Triclinic TlKAs2F12 from first principles

This crystal was derived from CsKAs2F12 (P-1; itself made from KAsF6 by substitution) by replacing Cs by Tl.

How was it computed?
PBEsol: plane-wave DFT (our DFT code), gave the structure
HSE06@PBE: hybrid DFT (GPAW), at the PBEsol geometry
PET-MAD-S 1.6: machine-learned potential, relaxed for itself

Computing times, on virtual CPUs of a shared Intel Xeon (Granite Rapids) server
Method | k-points | One run
PBEsol (our DFT code) | 5×5×3 | 2.1 min on 1 CPU
r2SCAN (our DFT code) | 5×5×3 | 4.1 min on 2 CPUs
HSE06@PBE (GPAW) | 3×3×2 | not given
PET-MAD-S 1.6 | n/a | under 1 s on 1 CPU
One run is the wall time to compute the 16-atom cell from scratch, at fixed geometry with those k-points, plus any analysis of its bands, orbitals and charges, which differs between methods.

Spin-orbit coupling is left out of the properties listed below, though the crystal holds Tl.

Where are the atoms?
The crystal is triclinic (P-1). Its primitive cell in extended XYZ format, in Å:
16
Lattice="4.9983 -0.0076 0.0053 -0.7021 4.9519 -0.005 -1.3768 -1.6053 9.8024" pbc="T T T"
F -0.491 3.159 8.381
F 0.642 1.04 2.147
F -0.307 3.703 1.176
F 2.277 2.299 7.656
F 3.41 0.18 1.421
F 3.226 -0.364 8.626
F 0.218 4.03 3.596
F -0.063 0.171 6.919
F -1.013 2.827 5.964
F 2.982 3.168 2.884
F 2.702 -0.69 6.207
F 3.933 0.512 3.839
K 1.46 1.67 4.901
As 3.256 3.71 7.29
As -0.337 -0.37 2.512
Tl 2.148 2.472 0

What does the calculation predict?
Band gap (eV): PBEsol gives 4.71, HSE06@PBE gives 5.98
Formation energy (eV/atom): PBEsol gives −2.305, PET-MAD-S 1.6 gives −2.509
Volume per atom (Å³): PBEsol gives 15.16, PET-MAD-S 1.6 gives 14.49
Bulk modulus (GPa): PBEsol gives 13, PET-MAD-S 1.6 gives 20
Harmonic-mean electron mass (m_e): PBEsol gives 0.911

In PBEsol the gap is indirect; the valence edge is mainly Tl s and F p; the conduction edge is mainly F p and As s.

What is known of its stability?
At 0 K, PBEsol finds no imaginary vibration at the zone centre.